Relaxed structures: PtAuIn3

In PtAuIn3, every Au atom was replaced by Ni, Pd or Ag. Each began in the structure of PtAuIn3, and the atoms and the lattice relaxed within its symmetry.

PtAuIn3 (P2/m), relaxed in r2SCAN (VASP):
{"group": "P2/m", "cell": {"a": 5.751, "b": 4.53, "c": 8.188, "beta": 93.04}, "sites": [["Au", "2m", 0.1991, 0, 0.3266], ["In", "1a", 0, 0, 0], ["In", "1f", 0, 0.5, 0.5], ["In", "2m", 0.3264, 0, 0.6686], ["In", "2n", 0.3503, 0.5, 0.1491], ["Pt", "2n", 0.1675, 0.5, 0.8229]]}

PtAuIn3 (P2/m), relaxed in PBEsol (VASP):
{"group": "P2/m", "cell": {"a": 5.668, "b": 4.541, "c": 8.12, "beta": 92.35}, "sites": [["Au", "2m", 0.1905, 0, 0.3288], ["In", "1a", 0, 0, 0], ["In", "1f", 0, 0.5, 0.5], ["In", "2m", 0.3306, 0, 0.671], ["In", "2n", 0.3527, 0.5, 0.152], ["Pt", "2n", 0.1599, 0.5, 0.8255]]}

NiPtIn3 (P2/m), relaxed in PBEsol (VASP):
{"group": "P2/m", "cell": {"a": 5.389, "b": 4.475, "c": 7.768, "beta": 90.23}, "sites": [["In", "1a", 0, 0, 0], ["In", "1f", 0, 0.5, 0.5], ["In", "2m", 0.3601, 0, 0.6602], ["In", "2n", 0.3455, 0.5, 0.1738], ["Ni", "2m", 0.1397, 0, 0.3391], ["Pt", "2n", 0.1582, 0.5, 0.8298]]}

PdPtIn3 (P2/m), relaxed in PBEsol (VASP):
{"group": "P2/m", "cell": {"a": 5.482, "b": 4.563, "c": 7.895, "beta": 90.02}, "sites": [["In", "1a", 0, 0, 0], ["In", "1f", 0, 0.5, 0.5], ["In", "2m", 0.3554, 0, 0.3337], ["In", "2n", 0.3501, 0.5, 0.833], ["Pd", "2m", 0.1497, 0, 0.6651], ["Pt", "2n", 0.1561, 0.5, 0.1684]]}

AgPtIn3 (P2/m), relaxed in PBEsol (VASP):
{"group": "P2/m", "cell": {"a": 5.557, "b": 4.639, "c": 8.051, "beta": 90.67}, "sites": [["Ag", "2m", 0.156, 0, 0.3362], ["In", "1a", 0, 0, 0], ["In", "1f", 0, 0.5, 0.5], ["In", "2m", 0.3554, 0, 0.6761], ["In", "2n", 0.3532, 0.5, 0.1564], ["Pt", "2n", 0.1522, 0.5, 0.8264]]}

NiPtIn3 (P2/m), held on the lattice of PtAuIn3, relaxed in r2SCAN (VASP):
{"group": "P2/m", "cell": {"a": 5.751, "b": 4.531, "c": 8.186, "beta": 93.04}, "sites": [["In", "1a", 0, 0, 0], ["In", "1f", 0, 0.5, 0.5], ["In", "2m", 0.3557, 0, 0.6585], ["In", "2n", 0.3403, 0.5, 0.1692], ["Ni", "2m", 0.1437, 0, 0.3361], ["Pt", "2n", 0.164, 0.5, 0.8255]]}

NiPtIn3 (P2/m), held on the lattice of PtAuIn3, relaxed in PBEsol (VASP):
{"group": "P2/m", "cell": {"a": 5.668, "b": 4.543, "c": 8.117, "beta": 92.29}, "sites": [["In", "1a", 0, 0, 0], ["In", "1f", 0, 0.5, 0.5], ["In", "2m", 0.3562, 0, 0.6592], ["In", "2n", 0.3433, 0.5, 0.1698], ["Ni", "2m", 0.1387, 0, 0.3374], ["Pt", "2n", 0.1586, 0.5, 0.8269]]}
